Relaxed structures: CoFe

Films of CoFe with (100) faces were cut to different thicknesses. Each has the bulk's composition, and bare surfaces. The in-plane lattice was held at the bulk's, and all atoms relaxed.

The (100) surface of CoFe (Cmmm), 6.9 Å film, spin-polarized, relaxed in PBEsol (VASP):
10
Lattice="3.9385 0 0 0 3.975 0 0 0 18.5548" pbc="T T F"
Fe 1.969 0 6.523
Co 0 1.988 6.613
Co 0 0 7.848
Fe 1.969 1.988 7.876
Fe 1.969 0 9.277
Co 0 1.988 9.277
Co 0 0 10.707
Fe 1.969 1.988 10.679
Co 0 1.988 11.942
Fe 1.969 0 12.032
